Computed properties of Cs2Li4LaAcAs4 (C2/m)

This crystal was modelled from KLi2AcAs2 (P-3m1) by replacing 50% of the Ac by La in an ordered pattern, then replacing K by Cs.

Method
Structure relaxed by PBEsol in our DFT code. Also run on that structure: the hybrid HSE06 (our DFT code). Relaxed separately: r2SCAN (our DFT code).

Computing times, on virtual CPUs of a shared AMD EPYC server
Method | k-points | One run
PBEsol (our DFT code) | 6×4×6 | 2.3 min on 1 CPU
r2SCAN (our DFT code) | 6×4×6 | 49 s on 2 CPUs
HSE06 (our DFT code) | 3×2×3 | 99 s on 2 CPUs
DD-RSH-CAM (VASP) | 3×2×3 | not given
One run is the wall time to compute the 12-atom cell from scratch, at fixed geometry with those k-points, plus any analysis of its bands, orbitals and charges, which differs between methods. One run of DD-RSH-CAM (VASP) leaves out the run for its permittivity.

Spin-orbit coupling is left out of the properties listed below, though the crystal holds Ac.

Structure
The crystal is monoclinic (C2/m). Its primitive cell in extended XYZ format, in Å:
12
Lattice="1.0372 -4.3711 0 -3.1137 -0.7388 -7.1001 9.2967 4.5145 -0.2798" pbc="T T T"
Li 7.025 -0.642 -1.571
Li 4.922 1.168 -5.145
Li 0.223 0.053 -5.785
Li 2.27 -1.77 -2.259
Cs 7.216 -0.596 -7.367
Cs -1.034 -2.554 -3.563
As 0.456 -2.201 -7.057
As 1.512 0.359 -3.585
As 6.746 1.601 -0.245
As 5.726 -0.95 -3.873
La 3.091 -1.575 -5.465
Ac 4.129 0.98 -1.915

Properties
Property | Method and value
Band gap (eV) | PBEsol gives 0.97, HSE06 gives 1.53, r2SCAN gives 1.30
Formation energy (eV/atom) | PBEsol gives −0.889, r2SCAN gives −1.075
Volume per atom (Å³) | PBEsol gives 27.15, r2SCAN gives 28.19
Bulk modulus (GPa) | PBEsol gives 31, r2SCAN gives 31
Harmonic-mean hole mass (m_e) | PBEsol gives 0.35, r2SCAN gives 0.41
Shear modulus (GPa) | PBEsol gives 21, r2SCAN gives 22

In PBEsol the valence edge is mainly As p.

Stability
At 0 K, PBEsol finds no imaginary vibration at the zone centre.